Trigonal CaHgH3 from first principles

The starting structure is that of LiMgH3 (R3c), with Mg replaced by Ca and Li replaced by Hg.

The geometry is from PBEsol (420 eV cutoff) under symmetry constraints. Values from the machine-learned potential PET-MAD-S 1.6 and r2SCAN follow a separate relaxation.

Computing times, on virtual CPUs of a shared Intel Xeon (Granite Rapids) server
Method | k-points | One run
PBEsol | 7×7×7 | 22 s on 1 CPU
r2SCAN | 7×7×7 | 43 s on 1 CPU
PET-MAD-S 1.6 | n/a | under 1 s on 1 CPU
One run is the wall time to compute the 10-atom cell from scratch, at fixed geometry with those k-points, plus any analysis of its bands, orbitals and charges, which differs between methods.

A machine-learned potential finds that this structure, once disturbed, distorts and gains at least 34 meV per atom. The density of states is a broadened average over interpolated bands, and can be 20% or more from the value at the Fermi level itself.

The crystal is trigonal (R3c). Its primitive cell in extended XYZ format, in Å:
10
Lattice="2.6842 1.5497 5.5974 -2.6842 1.5497 5.5974 0 -3.0994 5.5974" pbc="T T T"
H 0.91 -1.602 9.982
H 0.932 1.589 9.982
H -1.842 0.013 9.982
H -0.842 1.563 7.183
H 1.774 -0.052 7.183
H -0.932 -1.511 7.183
Ca 0 0 0.256
Ca 0 0 8.652
Hg 0 0 12.119
Hg 0 0 3.723

Property | Method and value
Formation energy (eV/atom) | PBEsol gives −0.124, PET-MAD-S 1.6 gives −0.088, r2SCAN gives −0.102
Volume per atom (Å³) | PBEsol gives 13.97, PET-MAD-S 1.6 gives 14.05, r2SCAN gives 14.47
Density of states at E_F (states/eV per atom) | PBEsol gives 0.18, r2SCAN gives 0.18

It has no band gap in PBEsol.

At 0 K, PET-MAD-S 1.6 finds it unstable, with imaginary vibration at the zone centre (down to 369i cm⁻¹).